Relaxed structures: In2CTe

Films of In2CTe with (11-20) faces were cut to different thicknesses. Each has the bulk's composition, and bare surfaces. Indices refer to the conventional cell of the ordered crystal (R3m). The in-plane lattice was held at the bulk's, and all atoms relaxed.

The (11-20) surface of In2CTe (R3m), 6.0 Å film, relaxed in PBE (GPAW):
12
Lattice="7.6996 0 0 -2.0785 6.6098 0 0 0 17.0004" pbc="T T F"
Te -0.948 3.375 6.101
In 5.769 0.762 6.493
C 1.729 6.517 6.453
In 1.955 4.41 6.941
Te 0.166 0.034 8.5
In 3.14 0.834 8.5
C 2.999 3.139 8.5
In 5.156 3.872 8.5
In 1.955 4.41 10.059
In 5.769 0.762 10.507
C 1.729 6.517 10.547
Te -0.948 3.375 10.899

The (11-20) surface of In2CTe (R3m), 8.0 Å film, relaxed in PBE (GPAW):
16
Lattice="7.6996 0 0 -2.0785 6.6098 0 0 0 19.0006" pbc="T T F"
Te -0.987 3.37 6.01
In 5.709 0.794 6.483
C 1.688 6.518 6.567
In 1.901 4.437 7.13
In 5.075 3.885 8.334
Te 0.143 0.034 8.389
In 3.186 0.916 8.507
C 2.958 3.18 8.559
C 1.919 6.485 10.442
In 2.147 4.221 10.493
Te -0.896 3.339 10.612
In 6.114 0.58 10.667
In 2.94 1.133 11.871
C 2.727 3.213 12.434
In 4.67 4.099 12.517
Te 0.053 0.065 12.991
